Computed properties of AgSbF6 (R-3)

This crystal was built from CuSbF6 (R-3) by replacing Cu by Ag.

How was it computed?
Our DFT code relaxed the cell in PBEsol, with our DFT code's soft PAW datasets, plane waves to 420 eV, Gaussian smearing of 0.1 eV. That geometry also served for G0W0@r2SCAN (VASP). A copy was also relaxed with the machine-learned potential SevenNet-l3i5.

Computing times, on virtual CPUs of a shared AMD EPYC server
Method | k-points | One run
PBEsol (our DFT code) | 8×8×8 | 28 s on 1 CPU
r2SCAN (our DFT code) | 8×8×8 | 27 s on 1 CPU
TASK (VASP) | 8×8×8 | not given
HISS (our DFT code) | 8×8×8 | 55 s on 8 CPUs
HSE06 (our DFT code) | 8×8×8 | 56 s on 8 CPUs
HSE06 (VASP) | 4×4×4 | not given
G0W0@r2SCAN (VASP) | 3×3×3 | not given
QSGW (VASP) | 2×2×2 | not given
G0W0+BSE (VASP) | 4×4×4 | not given
SevenNet-l3i5 | n/a | under 1 s on 1 CPU
One run is the wall time to compute the 8-atom cell from scratch, at fixed geometry with those k-points, plus any analysis of its bands, orbitals and charges, which differs between methods. The time of a method with +BSE in its name includes its semilocal bands and screening, but not the run whose gap it borrows.

The G0W0@r2SCAN gap is rough, as its basis and k-mesh aren't fully converged. Spin-orbit coupling is left out of the properties listed below, though the crystal holds Sb.

Where are the atoms?
The crystal is trigonal, R-3 (No. 148, hexagonal axes), with a = 5.693 Å, c = 15.132 Å. Its sites are F 18f (0.0430, 0.4116, 0.2397); Ag 3a (0, 0, 0); Sb 3b (0, 0, 1/2).

What is known of its stability?
At 0 K, PBEsol finds no imaginary vibration at the zone centre.

What does the calculation predict?
Property | Method and value
Band gap (eV) | PBEsol gives 1.57, G0W0@r2SCAN gives 5.06
Formation energy (eV/atom) | PBEsol gives −1.984, SevenNet-l3i5 gives −2.095
Volume per atom (Å³) | PBEsol gives 17.70, SevenNet-l3i5 gives 18.17
Bulk modulus (GPa) | PBEsol gives 5, SevenNet-l3i5 gives 5

In PBEsol the gap is direct; the valence edge is mainly Ag d; the conduction edge is mainly Ag s, Sb s and F p. QSGW tends to overestimate gaps. The self-consistent QSGW in the program VASP gives a band gap of 7.12 eV. r2SCAN in our DFT code disagrees on the volume per atom, giving 15.80 Å³. The hybrid HISS in our DFT code disagrees on the volume per atom, giving 19.75 Å³. Excitons were added by the Bethe-Salpeter equation (G0W0+BSE, in VASP), on r2SCAN bands moved rigidly to the gap of G0W0@r2SCAN. In tests, such excitons' binding energies lay 10 to 90% above those of published calculations. The ions are held still. In a polar crystal their screening weakens the real binding, at times severalfold if it is well under 1 eV. The equation's k-mesh and limited bands can put its refractive index 5% off, or 10% near the absorption edge. Too narrow a borrowed gap puts the excitons too low by as much, and an index too high. In G0W0+BSE, the lowest direct exciton's binding energy is 1.45 eV and the mean refractive index at 589 nm is 1.49. The binding energy counts from the smallest direct gap, and that exciton is dark or weak.

What has been measured?
A sample of this composition has been made, with a cell that fits Ia-3 (quoted by Mazej et al., 2007).